Relaxed structures: TiNb2MoN4

One point defect at a time was put into TiNb2MoN4: N vacancy (next to 3 Mo and 3 Nb); Nb vacancy. The perfect cell has 32 atoms. Its lattice was held, and the atoms relaxed.

TiNb2MoN4 (P-6m2), spin-polarized, relaxed in PBE (VASP):
{"group": "P-6m2", "cell": {"a": 2.903, "c": 11.429}, "sites": [["Mo", "1b", 0, 0, 0.5], ["N", "2h", "1/3", "2/3", 0.1195], ["N", "2i", "2/3", "1/3", 0.3817], ["Nb", "2g", 0, 0, 0.2461], ["Ti", "1a", 0, 0, 0]]}

A neutral N vacancy (next to 3 Mo and 3 Nb) in TiNb2MoN4 (P-6m2), 32-atom cell, spin-polarized, relaxed in PBE (VASP):
{"group": "P3m1", "cell": {"a": 5.807, "c": 11.429}, "sites": [["Mo", "1c", "2/3", "1/3", 0.5011], ["Mo", "3d", 0.1679, 0.3359, 0.5004], ["N", "1a", 0, 0, 0.6132], ["N", "1b", "1/3", "2/3", 0.1197], ["N", "1b", "1/3", "2/3", 0.8798], ["N", "3d", 0.0018, 0.5009, 0.382], ["N", "3d", 0.3326, 0.1663, 0.8803], ["N", "3d", 0.3338, 0.1669, 0.12], ["N", "3d", 0.5012, 0.0025, 0.6195], ["Nb", "1c", "2/3", "1/3", 0.2477], ["Nb", "1c", "2/3", "1/3", 0.7548], ["Nb", "3d", 0.1672, 0.3344, 0.7532], ["Nb", "3d", 0.1694, 0.3388, 0.2454], ["Ti", "1c", "2/3", "1/3", 0.0014], ["Ti", "3d", 0.1659, 0.3319, 0.9994]]}

A neutral Nb vacancy in TiNb2MoN4 (P-6m2), 32-atom cell, spin-polarized, relaxed in PBE (VASP):
{"group": "P3m1", "cell": {"a": 5.807, "c": 11.429}, "sites": [["Mo", "1a", 0, 0, 0.4937], ["Mo", "3d", 0.5017, 0.0035, 0.4984], ["N", "1b", "1/3", "2/3", 0.3807], ["N", "1b", "1/3", "2/3", 0.6156], ["N", "1c", "2/3", "1/3", 0.1202], ["N", "1c", "2/3", "1/3", 0.8795], ["N", "3d", 0.166, 0.332, 0.8825], ["N", "3d", 0.1726, 0.3452, 0.1203], ["N", "3d", 0.332, 0.166, 0.6151], ["N", "3d", 0.3401, 0.17, 0.3828], ["Nb", "1a", 0, 0, 0.7563], ["Nb", "3d", 0.0027, 0.5013, 0.7546], ["Nb", "3d", 0.0137, 0.5068, 0.2431], ["Ti", "1a", 0, 0, 0.0153], ["Ti", "3d", 0.0008, 0.5004, 0.0007]]}
